Relaxed structures: ScCu2InO4

Biaxial strain was applied to ScCu2InO4 in the (001) plane. Positive strain is tensile. Indices refer to the conventional cell of the ordered crystal (C2/m). The atoms and the rest of the lattice relaxed, so that the only stress is the imposed one.

ScCu2InO4 (C2/m), -1% biaxial strain in the (001) plane, relaxed in LDA (VASP):
{"group": "C2/m", "cell": {"a": 11.364, "b": 3.191, "c": 5.654, "beta": 98.11}, "sites": [["Cu", "4i", 0.2491, 0, 0.2246], ["In", "2c", 0, 0, 0.5], ["O", "4i", 0.09, 0, 0.1839], ["O", "4i", 0.0918, 0.5, 0.7009], ["Sc", "2b", 0, 0.5, 0]]}

ScCu2InO4 (C2/m), -2% biaxial strain in the (001) plane, relaxed in LDA (VASP):
{"group": "C2/m", "cell": {"a": 11.249, "b": 3.159, "c": 5.696, "beta": 96.56}, "sites": [["Cu", "4i", 0.2495, 0, 0.2223], ["In", "2c", 0, 0, 0.5], ["O", "4i", 0.0899, 0, 0.1799], ["O", "4i", 0.0918, 0.5, 0.6967], ["Sc", "2b", 0, 0.5, 0]]}

ScCu2InO4 (C2/m), -3% biaxial strain in the (001) plane, relaxed in LDA (VASP):
{"group": "C2/m", "cell": {"a": 11.137, "b": 3.126, "c": 5.735, "beta": 94.85}, "sites": [["Cu", "4i", 0.2499, 0, 0.2214], ["In", "2c", 0, 0, 0.5], ["O", "4i", 0.0899, 0, 0.1754], ["O", "4i", 0.0921, 0.5, 0.6921], ["Sc", "2b", 0, 0.5, 0]]}

ScCu2InO4 (C2/m), -3% biaxial strain in the (001) plane, other dimensions held, relaxed in LDA (VASP):
{"group": "C2/m", "cell": {"a": 11.138, "b": 3.126, "c": 5.605, "beta": 99.21}, "sites": [["Cu", "4i", 0.2488, 0, 0.2116], ["In", "2c", 0, 0, 0.5], ["O", "4i", 0.0895, 0, 0.1889], ["O", "4i", 0.0915, 0.5, 0.7047], ["Sc", "2b", 0, 0.5, 0]]}
